Relaxed structures: Sn4SSeTe2

Hydrostatic pressure was applied to Sn4SSeTe2. The atoms and the lattice relaxed at each pressure.

Sn4SSeTe2 (Cmmm), unstable to distortion according to a learned potential, relaxed in N12 (VASP):
{"group": "Cmmm", "cell": {"a": 8.669, "b": 12.254, "c": 4.32}, "sites": [["S", "2b", 0, 0.5, 0], ["Se", "2a", 0, 0, 0], ["Sn", "4h", 0.2488, 0, 0.5], ["Sn", "4i", 0, 0.2636, 0], ["Te", "4f", 0.25, 0.25, 0.5]]}

Sn4SSeTe2 (Cmmm), at 1 GPa, relaxed in r2SCAN (VASP):
{"group": "Cmmm", "cell": {"a": 8.679, "b": 12.254, "c": 4.327}, "sites": [["S", "2b", 0, 0.5, 0], ["Se", "2a", 0, 0, 0], ["Sn", "4h", 0.2471, 0.5, 0.5], ["Sn", "4i", 0, 0.2583, 0], ["Te", "4f", 0.25, 0.25, 0.5]]}

Sn4SSeTe2 (Cmmm), at 1 GPa, relaxed in PBEsol (GPAW):
{"group": "Cmmm", "cell": {"a": 8.562, "b": 12.084, "c": 4.267}, "sites": [["S", "2b", 0, 0.5, 0], ["Se", "2a", 0, 0, 0], ["Sn", "4h", 0.2437, 0.5, 0.5], ["Sn", "4i", 0, 0.2554, 0], ["Te", "4f", 0.25, 0.25, 0.5]]}

Sn4SSeTe2 (Cmmm), at 1 GPa, relaxed in N12 (VASP):
{"group": "Cmmm", "cell": {"a": 8.61, "b": 12.16, "c": 4.29}, "sites": [["S", "2b", 0, 0.5, 0], ["Se", "2a", 0, 0, 0], ["Sn", "4h", 0.2484, 0.5, 0.5], ["Sn", "4i", 0, 0.2605, 0], ["Te", "4f", 0.25, 0.25, 0.5]]}

Sn4SSeTe2 (Cmmm), at 2 GPa, relaxed in r2SCAN (VASP):
{"group": "Cmmm", "cell": {"a": 8.628, "b": 12.178, "c": 4.299}, "sites": [["S", "2b", 0, 0.5, 0], ["Se", "2a", 0, 0, 0], ["Sn", "4h", 0.2455, 0.5, 0.5], ["Sn", "4i", 0, 0.2566, 0], ["Te", "4f", 0.25, 0.25, 0.5]]}

Sn4SSeTe2 (Cmmm), at 2 GPa, relaxed in PBEsol (GPAW):
{"group": "Cmmm", "cell": {"a": 8.514, "b": 12.015, "c": 4.242}, "sites": [["S", "2b", 0, 0.5, 0], ["Se", "2a", 0, 0, 0], ["Sn", "4h", 0.2436, 0.5, 0.5], ["Sn", "4i", 0, 0.2555, 0], ["Te", "4f", 0.25, 0.25, 0.5]]}

Sn4SSeTe2 (Cmmm), at 2 GPa, relaxed in N12 (VASP):
{"group": "Cmmm", "cell": {"a": 8.556, "b": 12.08, "c": 4.262}, "sites": [["S", "2b", 0, 0.5, 0], ["Se", "2a", 0, 0, 0], ["Sn", "4h", 0.2464, 0.5, 0.5], ["Sn", "4i", 0, 0.2584, 0], ["Te", "4f", 0.25, 0.25, 0.5]]}

Sn4SSeTe2 (Cmmm), at 4 GPa, relaxed in r2SCAN (VASP) (doubtful):
{"group": "Cmmm", "cell": {"a": 8.535, "b": 12.045, "c": 4.252}, "sites": [["S", "2b", 0, 0.5, 0], ["Se", "2a", 0, 0, 0], ["Sn", "4h", 0.2444, 0.5, 0.5], ["Sn", "4i", 0, 0.2556, 0], ["Te", "4f", 0.25, 0.25, 0.5]]}

Sn4SSeTe2 (Cmmm), at 4 GPa, relaxed in PBEsol (GPAW):
{"group": "Cmmm", "cell": {"a": 8.429, "b": 11.891, "c": 4.198}, "sites": [["S", "2b", 0, 0.5, 0], ["Se", "2a", 0, 0, 0], ["Sn", "4h", 0.2431, 0.5, 0.5], ["Sn", "4i", 0, 0.2551, 0], ["Te", "4f", 0.25, 0.25, 0.5]]}

Sn4SSeTe2 (Cmmm), at 4 GPa, relaxed in N12 (VASP):
{"group": "Cmmm", "cell": {"a": 8.46, "b": 11.94, "c": 4.213}, "sites": [["S", "2b", 0, 0.5, 0], ["Se", "2a", 0, 0, 0], ["Sn", "4h", 0.2444, 0.5, 0.5], ["Sn", "4i", 0, 0.2566, 0], ["Te", "4f", 0.25, 0.25, 0.5]]}
